Relaxed structures: GaAl5P6

A uniaxial stress strained GaAl5P6 along [010]. Positive strain is tensile. Indices refer to the conventional cell of the ordered crystal (Cm). On the cubic axes of the simpler crystal in which Al and Ga aren't told apart, [010] is of the type <110>. The atoms and the rest of the lattice relaxed, so that the only stress is the imposed one.

GaAl5P6 (Cm), -0.8% uniaxial strain along [010], relaxed in PBEsol:
{"group": "Cm", "cell": {"a": 20.092, "b": 3.837, "c": 6.709, "beta": 109.35}, "sites": [["Al", "2a", 0, 0, 0.9998], ["Al", "2a", 0, 0.5, 0.4995], ["Al", "2a", 0.1665, 0, 0.833], ["Al", "2a", 0.3331, 0.5, 0.1662], ["Al", "2a", 0.3332, 0, 0.6657], ["Ga", "2a", 0.1666, 0.5, 0.333], ["P", "2a", 0.0417, 0, 0.7088], ["P", "2a", 0.042, 0.5, 0.209], ["P", "2a", 0.2083, 0, 0.5418], ["P", "2a", 0.2083, 0.5, 0.0424], ["P", "2a", 0.375, 0.5, 0.8754], ["P", "2a", 0.3752, 0, 0.3753]]}

GaAl5P6 (Cm), -1.6% uniaxial strain along [010], relaxed in PBEsol:
{"group": "Cm", "cell": {"a": 20.102, "b": 3.806, "c": 6.727, "beta": 109.2}, "sites": [["Al", "2a", 0.1664, 0, 0.8324], ["Al", "2a", 0.333, 0.5, 0.1657], ["Al", "2a", 0.3331, 0, 0.6651], ["Al", "2a", 0.4999, 0.5, 0.9993], ["Al", "2a", 0.4999, 0, 0.499], ["Ga", "2a", 0.1665, 0.5, 0.3325], ["P", "2a", 0.0418, 0, 0.7094], ["P", "2a", 0.0421, 0.5, 0.2096], ["P", "2a", 0.2084, 0, 0.5422], ["P", "2a", 0.2084, 0.5, 0.043], ["P", "2a", 0.3751, 0.5, 0.876], ["P", "2a", 0.3753, 0, 0.3758]]}

GaAl5P6 (Cm), -2.4% uniaxial strain along [010], relaxed in PBEsol:
{"group": "Cm", "cell": {"a": 20.114, "b": 3.775, "c": 6.744, "beta": 109.05}, "sites": [["Al", "2a", 0.1663, 0, 0.8319], ["Al", "2a", 0.3329, 0.5, 0.1652], ["Al", "2a", 0.333, 0, 0.6646], ["Al", "2a", 0.4998, 0.5, 0.9988], ["Al", "2a", 0.4998, 0, 0.4985], ["Ga", "2a", 0.1664, 0.5, 0.3319], ["P", "2a", 0.042, 0, 0.71], ["P", "2a", 0.0422, 0.5, 0.2102], ["P", "2a", 0.2085, 0, 0.5426], ["P", "2a", 0.2086, 0.5, 0.0435], ["P", "2a", 0.3752, 0.5, 0.8765], ["P", "2a", 0.3754, 0, 0.3763]]}

GaAl5P6 (Cm), -2.4% uniaxial strain along [010], other dimensions held, relaxed in PBEsol:
{"group": "Cm", "cell": {"a": 20.072, "b": 3.775, "c": 6.692, "beta": 109.43}, "sites": [["Al", "2a", 0.0002, 0.5, 0.4986], ["Al", "2a", 0.0002, 0, 0.999], ["Al", "2a", 0.167, 0.5, 0.9987], ["Al", "2a", 0.1671, 0, 0.4995], ["Al", "2a", 0.3337, 0.5, 0.4993], ["Ga", "2a", 0.3336, 0, 0.9992], ["P", "2a", 0.1246, 0.5, 0.6256], ["P", "2a", 0.1248, 0, 0.1263], ["P", "2a", 0.2915, 0.5, 0.1256], ["P", "2a", 0.2915, 0, 0.6266], ["P", "2a", 0.4577, 0, 0.1255], ["P", "2a", 0.4581, 0.5, 0.626]]}
